Computed properties of Cs2Sn2Cl3I3 (P-4m2)

This crystal was modelled from Cs2Pb2Cl3I3 (P-4m2; itself made from CsPbI3 by substitution) by replacing Pb by Sn.

How was it computed?
The geometry is from PBE (our DFT code, 420 eV cutoff) under symmetry constraints. Single-point runs followed with the hybrid HSE06@PBE (GPAW). Values from the machine-learned potential PET-OMAD-S follow a separate relaxation.

Computing times, on virtual CPUs of a shared Intel Xeon (Granite Rapids) server
Method | k-points | One run
PBE (our DFT code) | 4×4×2 | 23 s on 1 CPU
r2SCAN (VASP) | 4×4×2 | not given
HSE06@PBE (GPAW) | 2×2×1 | not given
PET-OMAD-S | n/a | under 1 s on 1 CPU
One run is the wall time to compute the 10-atom cell from scratch, at fixed geometry with those k-points, plus any analysis of its bands, orbitals and charges, which differs between methods.

A machine-learned potential finds that this structure, once disturbed, distorts and gains at least 42 meV per atom. Spin-orbit coupling is left out of the properties listed below, though the crystal holds I. The formation energy's elemental references include the I2 molecule.

What does the calculation predict?
Property | Method and value
Band gap (eV) | PBE gives 0.77, HSE06@PBE gives 1.30
Formation energy (eV/atom) | PBE gives −1.234, PET-OMAD-S gives −1.239
Volume per atom (Å³) | PBE gives 43.55, PET-OMAD-S gives 40.03
Harmonic-mean electron mass (m_e) | PBE gives 0.241
Harmonic-mean hole mass (m_e) | PBE gives 0.10

In PBE the gap is direct; the valence edge is mainly Sn s, I p and Cl p; the conduction edge is mainly Sn p.

What is known of its stability?
At 0 K, PBE finds it unstable, with imaginary vibration at the zone centre (down to 132i cm⁻¹).

Where are the atoms?
Tetragonal, P-4m2 (No. 115), with a = 6.028 Å, c = 11.984 Å
Cl 2g (1/2, 0, 0.2160), 1a (0, 0, 0)
I 2g (0, 1/2, 0.2533), 1d (0, 0, 1/2)
Cs 1b (1/2, 1/2, 0), 1c (1/2, 1/2, 1/2)
Sn 2e (0, 0, 0.2295)